Computed properties of CuSbI4 (P2/m)

CuSbI4 was built from CuSbBr4 (P2/m; itself made from CrCl2 by substitution) by replacing Br by I.

How was it computed?
Structure relaxed by LDA in the program VASP. Also run on that structure: G0W0@LDA (ABINIT). Relaxed separately: the machine-learned potential MACE-MPA-0+D3(BJ).

Computing times, on virtual CPUs of a shared server
Method | k-points | One run
LDA (VASP) | 4×6×4 | not given
r2SCAN (GPAW) | 4×6×4 | 5.4 min on 2 CPUs
HSE06 (PySCF) | 2×4×2 | not given
G0W0@LDA (ABINIT) | 2×3×2 | not given
MACE-MPA-0+D3(BJ) | n/a | under 1 s on 1 CPU
One run is the wall time to compute the 6-atom cell from scratch, at fixed geometry with those k-points, plus any analysis of its bands, orbitals and charges, which differs between methods.

A machine-learned potential finds that this structure, once disturbed, distorts and gains at least 26 meV per atom. The G0W0@LDA gap is rough, as its k-mesh is coarse. Spin-orbit coupling is left out of the properties listed below, though the crystal holds I. The formation energy's elemental references include the I2 molecule.

Where are the atoms?
Monoclinic, P2/m (No. 10), with a = 6.658 Å, b = 4.089 Å, c = 7.177 Å, β = 93.6°
Cu 1h (1/2, 1/2, 1/2)
I 2n (0.744, 1/2, 0.181), 2m (0.281, 0, 0.348)
Sb 1a (0, 0, 0)

Cu has 6 I at 2.70 to 2.89 Å; Sb has 6 I at 3.01 to 3.03 Å.

What does the calculation predict?
Band gap (eV): LDA gives 0.40, G0W0@LDA gives 0.94
Formation energy (eV/atom): LDA gives −0.530, MACE-MPA-0+D3(BJ) gives −0.492
Volume per atom (Å³): LDA gives 32.50, MACE-MPA-0+D3(BJ) gives 34.22
Harmonic-mean electron mass (m_e): LDA gives 0.216
Highest TO phonon at Γ (cm⁻¹): LDA gives 167, MACE-MPA-0+D3(BJ) gives 169

In LDA the valence edge is mainly Cu d and I p. Local-orbital vdW-DF2 in the program SIESTA disagrees on the volume per atom, giving 38.25 Å³.

What is known of its stability?
At 0 K, LDA finds almost no stiffness against one strain.